Relaxed structures: Fe5CoNi

Biaxial strain was applied to Fe5CoNi in the (10-10) plane. Positive strain is tensile. The atoms and the rest of the lattice relaxed, so that the only stress is the imposed one.

Fe5CoNi (R3m), +1.5% biaxial strain in the (10-10) plane, spin-polarized, relaxed in PBEsol (doubtful):
{"group": "Cm", "cell": {"a": 4.175, "b": 2.46, "c": 14.246, "beta": 96.08}, "sites": [["Co", "2a", 0.4999, 0.5, 0.0019], ["Fe", "2a", 0.0713, 0.5, 0.7109], ["Fe", "2a", 0.1428, 0, 0.4288], ["Fe", "2a", 0.2133, 0.5, 0.1438], ["Fe", "2a", 0.3573, 0.5, 0.5692], ["Fe", "2a", 0.4296, 0, 0.2889], ["Ni", "2a", 0.2857, 0, 0.8564]]}

Fe5CoNi (R3m), +3% biaxial strain in the (10-10) plane, spin-polarized, relaxed in PBEsol (doubtful):
{"group": "Cm", "cell": {"a": 4.143, "b": 2.497, "c": 14.452, "beta": 96.88}, "sites": [["Co", "2a", 0.4741, 0.5, 0.9971], ["Fe", "2a", 0.0642, 0.5, 0.8539], ["Fe", "2a", 0.1629, 0, 0.7133], ["Fe", "2a", 0.2654, 0.5, 0.5743], ["Fe", "2a", 0.2956, 0.5, 0.2856], ["Fe", "2a", 0.3605, 0, 0.4346], ["Ni", "2a", 0.3773, 0, 0.1412]]}

Fe5CoNi (R3m), +4.5% biaxial strain in the (10-10) plane, spin-polarized, relaxed in PBEsol (doubtful):
{"group": "Cm", "cell": {"a": 4.108, "b": 2.533, "c": 14.342, "beta": 91.36}, "sites": [["Co", "2a", 0.1272, 0, 0.9997], ["Fe", "2a", 0.0181, 0, 0.2887], ["Fe", "2a", 0.0478, 0.5, 0.1434], ["Fe", "2a", 0.1776, 0.5, 0.4287], ["Fe", "2a", 0.3231, 0.5, 0.7137], ["Fe", "2a", 0.3398, 0, 0.5683], ["Ni", "2a", 0.4664, 0, 0.8573]]}

Fe5CoNi (R3m), +4.5% biaxial strain in the (10-10) plane, other dimensions held, spin-polarized, relaxed in PBEsol (doubtful):
{"group": "Cm", "cell": {"a": 4.199, "b": 2.533, "c": 14.652, "beta": 95.48}, "sites": [["Co", "2a", 0.4841, 0.5, 0.0002], ["Fe", "2a", 0.0838, 0.5, 0.7113], ["Fe", "2a", 0.1683, 0, 0.4322], ["Fe", "2a", 0.2885, 0, 0.8574], ["Fe", "2a", 0.3748, 0.5, 0.5723], ["Fe", "2a", 0.4047, 0, 0.2844], ["Ni", "2a", 0.1958, 0.5, 0.1422]]}
